HfMoS4 (Pm)

HfMoS4 was derived from WMoS4 (Pm; itself made from MoS2 by substitution) by replacing W by Hf.

GPAW relaxed the cell in PBE+D3(BJ), with GPAW's PBE PAW data sets, plane waves to 500 eV, Gaussian smearing of 0.1 eV, D3(BJ) dispersion. That geometry also served for LAK (VASP).

Computing times, on virtual CPUs of a shared server
Method | k-points | One run
PBE+D3(BJ) (GPAW) | 7×11×6 | 2.4 min on 4 CPUs
LAK (VASP) | 7×11×6 | not given
HSE06 (VASP) | 4×6×3 | not given
One run is the wall time to compute the 6-atom cell from scratch, at fixed geometry with those k-points, plus any analysis of its bands, orbitals and charges, which differs between methods.

The density of states is a broadened average over interpolated bands, and can be 20% or more from the value at the Fermi level itself. The formation energy's elemental references include the S8 molecule.

The crystal is monoclinic (Pm). Its primitive cell in extended XYZ format, in Å:
6
Lattice="5.8325 0 0.0203 0 3.3007 0 -1.9224 0 5.8478" pbc="T T T"
S 2.043 0 4.275
S 3.962 0 1.601
S -1.036 1.65 4.323
S 0.879 1.65 1.542
Mo 0.001 0 0.005
Hf 2.943 1.65 0.017

Property | Method and value
Formation energy (eV/atom) | PBE+D3(BJ) gives −1.140
Volume per atom (Å³) | PBE+D3(BJ) gives 18.78
Density of states at E_F (states/eV per atom) | PBE+D3(BJ) gives 0.54, LAK gives 0.47

It has no band gap in PBE+D3(BJ), and the states at the Fermi level are mainly Mo d and S p.